Relaxed structures: LaLuO3

Films of LaLuO3 with (11-20) faces were cut to different thicknesses. Each has the bulk's composition, and bare surfaces. Indices refer to the conventional cell of the ordered crystal (P63/mmc). The in-plane lattice was held at the bulk's, and all atoms relaxed.

The (11-20) surface of LaLuO3 (P63/mmc), 3.8 Å film, relaxed in HSE06 (VASP):
20
Lattice="12.894 0 0 0 6.5948 0 0 0 14.8936" pbc="T T F"
O 7.495 1.356 6.34
O 11.846 1.356 6.34
O 1.048 5.239 6.34
O 5.399 5.239 6.34
Lu 9.67 1.461 6.456
Lu 3.223 5.134 6.456
O 3.223 3.126 6.847
O 9.67 3.469 6.847
La 0 3.297 7.042
La 6.447 3.297 7.042
La 0 0 7.852
La 6.447 0 7.852
O 9.67 0.171 8.046
O 3.223 6.424 8.046
Lu 3.223 1.836 8.437
Lu 9.67 4.759 8.437
O 1.048 1.941 8.553
O 5.399 1.941 8.553
O 7.495 4.653 8.553
O 11.846 4.653 8.553

The (11-20) surface of LaLuO3 (P63/mmc), 3.8 Å film, relaxed in PBEsol (VASP):
20
Lattice="12.7477 0 0 0 6.5596 0 0 0 14.8936" pbc="T T F"
O 7.405 1.306 6.358
O 11.717 1.306 6.358
O 1.031 5.254 6.358
O 5.343 5.254 6.358
Lu 9.561 1.414 6.479
Lu 3.187 5.145 6.479
O 3.187 3.13 6.812
O 9.561 3.43 6.812
La 0 3.28 6.98
La 6.374 3.28 6.98
La 0 0 7.913
La 6.374 0 7.913
O 9.561 0.15 8.081
O 3.187 6.41 8.081
Lu 3.187 1.865 8.415
Lu 9.561 4.694 8.415
O 1.031 1.974 8.536
O 5.343 1.974 8.536
O 7.405 4.586 8.536
O 11.717 4.586 8.536

The (11-20) surface of LaLuO3 (P63/mmc), 3.8 Å film, relaxed in r2SCAN (VASP):
20
Lattice="12.8686 0 0 0 6.6005 0 0 0 14.8936" pbc="T T F"
O 7.484 1.309 6.365
O 11.819 1.309 6.365
O 1.05 5.291 6.365
O 5.384 5.291 6.365
Lu 9.651 1.416 6.48
Lu 3.217 5.184 6.48
O 3.217 3.153 6.797
O 9.651 3.447 6.797
La 0 3.3 6.968
La 6.434 3.3 6.968
La 0 0 7.926
La 6.434 0 7.926
O 9.651 0.147 8.096
O 3.217 6.454 8.096
Lu 3.217 1.884 8.413
Lu 9.651 4.716 8.413
O 1.05 1.991 8.529
O 5.384 1.991 8.529
O 7.484 4.609 8.529
O 11.819 4.609 8.529

The (11-20) surface of LaLuO3 (P63/mmc), 5.7 Å film, relaxed in HSE06 (VASP):
30
Lattice="12.894 0 0 0 6.5948 0 0 0 16.7871" pbc="T T F"
O 7.524 1.253 6.519
O 11.817 1.253 6.519
O 1.077 5.342 6.519
O 5.37 5.342 6.519
Lu 9.67 1.341 6.595
O 3.223 3.207 6.649
La 0 3.297 6.594
La 6.447 3.297 6.594
O 9.67 3.388 6.649
Lu 3.223 5.254 6.595
La 0 0 8.394
La 6.447 0 8.394
O 9.67 0.159 8.394
Lu 3.223 2.065 8.394
O 0.996 2.218 8.394
O 5.451 2.218 8.394
O 7.443 4.377 8.394
O 11.898 4.377 8.394
Lu 9.67 4.53 8.394
O 3.223 6.436 8.394
O 3.223 3.207 10.138
O 9.67 3.388 10.138
Lu 9.67 1.341 10.192
La 0 3.297 10.193
La 6.447 3.297 10.193
Lu 3.223 5.254 10.192
O 7.524 1.253 10.268
O 11.817 1.253 10.268
O 1.077 5.342 10.268
O 5.37 5.342 10.268

The (11-20) surface of LaLuO3 (P63/mmc), 5.7 Å film, relaxed in PBEsol (VASP):
30
Lattice="12.7477 0 0 0 6.5596 0 0 0 16.7871" pbc="T T F"
O 7.427 1.236 6.522
O 11.694 1.236 6.522
O 1.053 5.324 6.522
O 5.32 5.324 6.522
Lu 9.561 1.326 6.61
La 0 3.28 6.593
La 6.374 3.28 6.593
Lu 3.187 5.233 6.61
O 3.187 3.197 6.665
O 9.561 3.363 6.665
La 0 0 8.394
La 6.374 0 8.394
O 9.561 0.159 8.394
Lu 3.187 2.055 8.394
O 0.981 2.208 8.394
O 5.392 2.208 8.394
O 7.355 4.352 8.394
O 11.766 4.352 8.394
Lu 9.561 4.505 8.394
O 3.187 6.4 8.394
O 3.187 3.197 10.122
O 9.561 3.363 10.122
Lu 9.561 1.326 10.177
La 0 3.28 10.194
La 6.374 3.28 10.194
Lu 3.187 5.233 10.177
O 7.427 1.236 10.265
O 11.694 1.236 10.265
O 1.053 5.324 10.265
O 5.32 5.324 10.265

The (11-20) surface of LaLuO3 (P63/mmc), 5.7 Å film, relaxed in r2SCAN (VASP):
30
Lattice="12.8686 0 0 0 6.6005 0 0 0 16.7871" pbc="T T F"
O 7.51 1.249 6.511
O 11.793 1.249 6.511
O 1.075 5.351 6.511
O 5.359 5.351 6.511
Lu 9.651 1.348 6.6
La 0 3.3 6.58
La 6.434 3.3 6.58
Lu 3.217 5.253 6.6
O 3.217 3.203 6.652
O 9.651 3.397 6.652
La 0 0 8.394
La 6.434 0 8.394
O 9.651 0.168 8.394
Lu 3.217 2.056 8.394
O 0.998 2.219 8.394
O 5.437 2.219 8.394
O 7.432 4.381 8.394
O 11.871 4.381 8.394
Lu 9.651 4.544 8.394
O 3.217 6.433 8.394
O 3.217 3.203 10.136
O 9.651 3.397 10.136
Lu 9.651 1.348 10.187
La 0 3.3 10.207
La 6.434 3.3 10.207
Lu 3.217 5.253 10.187
O 7.51 1.249 10.276
O 11.793 1.249 10.276
O 1.075 5.351 10.276
O 5.359 5.351 10.276

The (11-20) surface of LaLuO3 (P63/mmc), 7.6 Å film, relaxed in HSE06 (VASP):
40
Lattice="12.894 0 0 0 6.5948 0 0 0 18.6807" pbc="T T F"
O 7.527 1.234 6.46
O 11.814 1.234 6.46
O 1.08 5.36 6.46
O 5.367 5.36 6.46
Lu 9.67 1.308 6.575
Lu 3.223 5.287 6.575
La 0 3.297 6.686
O 3.223 3.255 6.715
La 6.447 3.297 6.686
O 9.67 3.339 6.715
La 0 0 8.194
La 6.447 0 8.194
O 9.67 0.119 8.367
Lu 3.223 2.086 8.425
O 1.017 2.186 8.398
O 5.43 2.186 8.398
O 7.464 4.409 8.398
O 11.877 4.409 8.398
Lu 9.67 4.509 8.425
O 3.223 6.476 8.367
O 7.464 1.112 10.283
O 11.877 1.112 10.283
Lu 9.67 1.211 10.256
O 3.223 3.178 10.314
O 9.67 3.416 10.314
Lu 3.223 5.383 10.256
O 1.017 5.483 10.283
O 5.43 5.483 10.283
La 0 3.297 10.487
La 6.447 3.297 10.487
La 0 0 11.995
La 6.447 0 11.995
O 9.67 0.042 11.966
O 3.223 6.553 11.966
Lu 3.223 1.989 12.106
Lu 9.67 4.606 12.106
O 1.08 2.063 12.22
O 5.367 2.063 12.22
O 7.527 4.532 12.22
O 11.814 4.532 12.22

The (11-20) surface of LaLuO3 (P63/mmc), 7.6 Å film, relaxed in PBEsol (VASP):
40
Lattice="12.7477 0 0 0 6.5596 0 0 0 18.6807" pbc="T T F"
O 7.434 1.221 6.461
O 11.688 1.221 6.461
O 1.06 5.338 6.461
O 5.314 5.338 6.461
Lu 9.561 1.295 6.599
Lu 3.187 5.264 6.599
O 3.187 3.243 6.739
La 0 3.28 6.68
La 6.374 3.28 6.68
O 9.561 3.317 6.739
La 0 0 8.213
La 6.374 0 8.213
O 9.561 0.116 8.375
Lu 3.187 2.075 8.438
O 0.999 2.18 8.407
O 5.375 2.18 8.407
O 7.373 4.38 8.407
O 11.749 4.38 8.407
Lu 9.561 4.484 8.438
O 3.187 6.444 8.375
Lu 9.561 1.204 10.243
Lu 3.187 5.355 10.243
O 7.373 1.1 10.274
O 11.749 1.1 10.274
O 3.187 3.164 10.306
O 9.561 3.396 10.306
O 0.999 5.459 10.274
O 5.375 5.459 10.274
La 0 3.28 10.467
La 6.374 3.28 10.467
O 9.561 0.037 11.941
O 3.187 6.523 11.941
La 0 0 12.001
La 6.374 0 12.001
Lu 3.187 1.985 12.082
Lu 9.561 4.575 12.082
O 1.06 2.058 12.22
O 5.314 2.058 12.22
O 7.434 4.501 12.22
O 11.688 4.501 12.22

The (11-20) surface of LaLuO3 (P63/mmc), 7.6 Å film, relaxed in r2SCAN (VASP):
40
Lattice="12.8686 0 0 0 6.6005 0 0 0 18.6807" pbc="T T F"
O 7.514 1.23 6.451
O 11.789 1.23 6.451
O 1.08 5.37 6.451
O 5.354 5.37 6.451
Lu 9.651 1.302 6.587
Lu 3.217 5.299 6.587
La 0 3.3 6.664
O 3.217 3.263 6.72
La 6.434 3.3 6.664
O 9.651 3.337 6.72
La 0 0 8.205
La 6.434 0 8.205
O 9.651 0.112 8.373
Lu 3.217 2.092 8.429
O 1.017 2.192 8.398
O 5.418 2.192 8.398
O 7.451 4.408 8.398
O 11.852 4.408 8.398
Lu 9.651 4.509 8.429
O 3.217 6.489 8.373
O 7.451 1.108 10.282
O 11.852 1.108 10.282
Lu 9.651 1.208 10.252
O 3.217 3.189 10.308
O 9.651 3.412 10.308
Lu 3.217 5.392 10.252
O 1.017 5.493 10.282
O 5.418 5.493 10.282
La 0 3.3 10.476
La 6.434 3.3 10.476
La 0 0 12.016
La 6.434 0 12.016
O 9.651 0.037 11.961
O 3.217 6.563 11.961
Lu 3.217 1.998 12.094
Lu 9.651 4.602 12.094
O 1.08 2.07 12.23
O 5.354 2.07 12.23
O 7.514 4.531 12.23
O 11.789 4.531 12.23
